Relaxed structures: CsLi2BiBr6

In CsLi2BiBr6, one Bi atom in 4 was replaced by Ti or Ge. All runs used one cell of 40 atoms, in which the atoms and the lattice relaxed.

CsLi2BiBr6 (R-3), relaxed in r2SCAN (our DFT code):
{"group": "R-3", "cell": {"a": 7.014, "c": 26.301}, "sites": [["Bi", "3b", 0, 0, 0.5], ["Br", "18f", 0.0025, 0.3442, 0.4405], ["Cs", "3a", 0, 0, 0], ["Li", "6c", 0, 0, 0.169]]}

CsLi2BiBr6 (R-3), relaxed in r2SCAN+rVV10 (our DFT code):
{"group": "R-3", "cell": {"a": 6.937, "c": 25.959}, "sites": [["Bi", "3b", 0, 0, 0.5], ["Br", "18f", 0.0046, 0.6575, 0.4396], ["Cs", "3a", 0, 0, 0], ["Li", "6c", 0, 0, 0.1682]]}

CsLi2BiBr6 (R-3), relaxed in ωB97X (VASP):
{"group": "R-3", "cell": {"a": 7.046, "c": 25.482}, "sites": [["Bi", "3b", 0, 0, 0.5], ["Br", "18f", 0.0048, 0.3285, 0.7716], ["Cs", "3a", 0, 0, 0], ["Li", "6c", 0, 0, 0.1709]]}

Ti substituting for Bi in CsLi2BiBr6 (R-3), 1 in 4, spin-polarized, relaxed in r2SCAN (our DFT code):
{"group": "R-3", "cell": {"a": 13.895, "c": 26.186}, "sites": [["Bi", "9e", 0, 0.5, 0], ["Br", "18f", 0.0017, 0.1555, 0.9435], ["Br", "18f", 0.0022, 0.3278, 0.0595], ["Br", "18f", 0.0057, 0.8392, 0.7265], ["Br", "18f", 0.0079, 0.1716, 0.6064], ["Cs", "3b", 0, 0, 0.5], ["Cs", "9d", 0, 0.5, 0.5], ["Li", "6c", 0, 0, 0.3311], ["Li", "18f", 0.0091, 0.5065, 0.6693], ["Ti", "3a", 0, 0, 0]]}

Ti substituting for Bi in CsLi2BiBr6 (R-3), 1 in 4, spin-polarized, relaxed in PBEsol (our DFT code):
{"group": "R-3", "cell": {"a": 13.701, "c": 25.797}, "sites": [["Bi", "9e", 0, 0.5, 0], ["Br", "18f", 0.0016, 0.1556, 0.943], ["Br", "18f", 0.0022, 0.3263, 0.06], ["Br", "18f", 0.0078, 0.8408, 0.7267], ["Br", "18f", 0.0094, 0.1716, 0.6059], ["Cs", "3b", 0, 0, 0.5], ["Cs", "9d", 0, 0.5, 0.5], ["Li", "6c", 0, 0, 0.3327], ["Li", "18f", 0.0088, 0.506, 0.6682], ["Ti", "3a", 0, 0, 0]]}

Ti substituting for Bi in CsLi2BiBr6 (R-3), 1 in 4, spin-polarized, relaxed in r2SCAN+rVV10 (our DFT code):
{"group": "R-3", "cell": {"a": 13.749, "c": 25.842}, "sites": [["Bi", "9e", 0, 0.5, 0], ["Br", "18f", 0.001, 0.156, 0.9427], ["Br", "18f", 0.0033, 0.3277, 0.0605], ["Br", "18f", 0.0064, 0.8409, 0.7271], ["Br", "18f", 0.0092, 0.173, 0.6053], ["Cs", "3b", 0, 0, 0.5], ["Cs", "9d", 0, 0.5, 0.5], ["Li", "6c", 0, 0, 0.3323], ["Li", "18f", 0.0086, 0.5062, 0.6686], ["Ti", "3a", 0, 0, 0]]}

Ti substituting for Bi in CsLi2BiBr6 (R-3), 1 in 4, spin-polarized, relaxed in HSE06 (VASP):
{"group": "R-3", "cell": {"a": 13.928, "c": 26.116}, "sites": [["Bi", "9e", 0, 0.5, 0], ["Br", "18f", 0.0019, 0.1555, 0.944], ["Br", "18f", 0.002, 0.3284, 0.0594], ["Br", "18f", 0.005, 0.8385, 0.7263], ["Br", "18f", 0.0073, 0.1714, 0.6067], ["Cs", "3b", 0, 0, 0.5], ["Cs", "9d", 0, 0.5, 0.5], ["Li", "6c", 0, 0, 0.3305], ["Li", "18f", 0.0091, 0.5061, 0.6698], ["Ti", "3a", 0, 0, 0]]}

Ti substituting for Bi in CsLi2BiBr6 (R-3), 1 in 4, spin-polarized, relaxed in ωB97X (VASP):
{"group": "R-3", "cell": {"a": 13.973, "c": 25.392}, "sites": [["Bi", "9e", 0, 0.5, 0], ["Br", "18f", 0.0014, 0.1549, 0.9418], ["Br", "18f", 0.003, 0.3401, 0.7286], ["Br", "18f", 0.0033, 0.8388, 0.7287], ["Br", "18f", 0.0073, 0.1734, 0.6041], ["Cs", "3b", 0, 0, 0.5], ["Cs", "9d", 0, 0.5, 0.5], ["Li", "6c", 0, 0, 0.3286], ["Li", "18f", 0.0092, 0.5068, 0.6716], ["Ti", "3a", 0, 0, 0]]}

Ge substituting for Bi in CsLi2BiBr6 (R-3), 1 in 4, spin-polarized, relaxed in r2SCAN (our DFT code):
{"group": "R-3", "cell": {"a": 13.907, "c": 26.225}, "sites": [["Bi", "9e", 0, 0.5, 0], ["Br", "18f", 0.0012, 0.1584, 0.9431], ["Br", "18f", 0.0021, 0.3286, 0.0598], ["Br", "18f", 0.0058, 0.8392, 0.7263], ["Br", "18f", 0.0078, 0.1715, 0.6065], ["Cs", "3b", 0, 0, 0.5], ["Cs", "9d", 0, 0.5, 0.5], ["Ge", "3a", 0, 0, 0], ["Li", "6c", 0, 0, 0.3312], ["Li", "18f", 0.0078, 0.505, 0.669]]}

Ge substituting for Bi in CsLi2BiBr6 (R-3), 1 in 4, spin-polarized, relaxed in PBEsol (our DFT code):
{"group": "R-3", "cell": {"a": 13.716, "c": 25.841}, "sites": [["Bi", "9e", 0, 0.5, 0], ["Br", "18f", 0.0008, 0.1594, 0.9425], ["Br", "18f", 0.0021, 0.3271, 0.0604], ["Br", "18f", 0.0078, 0.8407, 0.7266], ["Br", "18f", 0.0092, 0.1714, 0.606], ["Cs", "3b", 0, 0, 0.5], ["Cs", "9d", 0, 0.5, 0.5], ["Ge", "3a", 0, 0, 0], ["Li", "6c", 0, 0, 0.3327], ["Li", "18f", 0.0073, 0.5046, 0.668]]}

Ge substituting for Bi in CsLi2BiBr6 (R-3), 1 in 4, spin-polarized, relaxed in r2SCAN+rVV10 (our DFT code):
{"group": "R-3", "cell": {"a": 13.76, "c": 25.88}, "sites": [["Bi", "9e", 0, 0.5, 0], ["Br", "18f", 0.0002, 0.1588, 0.9422], ["Br", "18f", 0.0032, 0.3285, 0.0608], ["Br", "18f", 0.0065, 0.8408, 0.727], ["Br", "18f", 0.0091, 0.1729, 0.6054], ["Cs", "3b", 0, 0, 0.5], ["Cs", "9d", 0, 0.5, 0.5], ["Ge", "3a", 0, 0, 0], ["Li", "6c", 0, 0, 0.3323], ["Li", "18f", 0.0074, 0.5049, 0.6684]]}

Ge substituting for Bi in CsLi2BiBr6 (R-3), 1 in 4, spin-polarized, relaxed in HSE06 (VASP):
{"group": "R-3", "cell": {"a": 13.941, "c": 26.149}, "sites": [["Bi", "9e", 0, 0.5, 0], ["Br", "18f", 0.0011, 0.1575, 0.9433], ["Br", "18f", 0.0018, 0.3287, 0.0594], ["Br", "18f", 0.0051, 0.8385, 0.7262], ["Br", "18f", 0.0072, 0.1712, 0.6068], ["Cs", "3b", 0, 0, 0.5], ["Cs", "9d", 0, 0.5, 0.5], ["Ge", "3a", 0, 0, 0], ["Li", "6c", 0, 0, 0.3306], ["Li", "18f", 0.0083, 0.5052, 0.6696]]}

Ge substituting for Bi in CsLi2BiBr6 (R-3), 1 in 4, spin-polarized, relaxed in ωB97X (VASP):
{"group": "R-3", "cell": {"a": 13.981, "c": 25.377}, "sites": [["Bi", "9e", 0, 0.5, 0], ["Br", "18f", 0.0003, 0.1564, 0.9409], ["Br", "18f", 0.0029, 0.3399, 0.7286], ["Br", "18f", 0.0033, 0.8388, 0.7287], ["Br", "18f", 0.0072, 0.1732, 0.6041], ["Cs", "3b", 0, 0, 0.5], ["Cs", "9d", 0, 0.5, 0.5], ["Ge", "3a", 0, 0, 0], ["Li", "6c", 0, 0, 0.3287], ["Li", "18f", 0.0084, 0.506, 0.6714]]}
